Computed properties of CrNi2S4 (Fd-3m)

CrNi2S4 was modelled from FeNi2S4 (Fd-3m) by replacing Fe by Cr.

Method
Structure relaxed by PBEsol in the program VASP. Relaxed separately: the machine-learned potential SevenNet-l3i5.

Computing times, on virtual CPUs of a shared server
Method | k-points | One run
PBEsol (VASP) | 6×6×6 | 46 s on 12 CPUs
SevenNet-l3i5 | n/a | under 1 s on 1 CPU
One run is the wall time to compute the 14-atom cell from scratch, at fixed geometry with those k-points, plus any analysis of its bands, orbitals and charges, which differs between methods.

The density of states is a broadened average over interpolated bands, and can be 20% or more from the value at the Fermi level itself. The properties listed below are for a state with no moment on Cr or Ni. The formation energy's elemental references include the S8 molecule.

Properties
Formation energy (eV/atom): PBEsol gives −0.466, SevenNet-l3i5 gives −0.374
Volume per atom (Å³): PBEsol gives 14.65, SevenNet-l3i5 gives 15.87
Bulk modulus (GPa): SevenNet-l3i5 gives 82
Density of states within 0.4 eV of E_F (states/eV per atom): PBEsol gives 0.62

It has no band gap in PBEsol, and the states at the Fermi level are mainly Cr d, Ni d and S p.

Stability
At 0 K, SevenNet-l3i5 finds no imaginary vibration at the zone centre.

Structure
The crystal is cubic (Fd-3m). Its primitive cell in fractional coordinates:
a, b, c = 6.62, 6.62, 6.62 Å; α, β, γ = 60°, 60°, 60°
S 0.8811 0.8811 0.8811
S 0.8933 0.3689 0.3689
S 0.3689 0.8933 0.3689
S 0.3689 0.3689 0.8933
S 0.8811 0.3567 0.8811
S 0.8811 0.8811 0.3567
S 0.3567 0.8811 0.8811
S 0.3689 0.3689 0.3689
Cr 0.75 0.75 0.75
Cr 0.5 0.5 0.5
Ni 0.125 0.125 0.125
Ni 0.625 0.125 0.125
Ni 0.125 0.625 0.125
Ni 0.125 0.125 0.625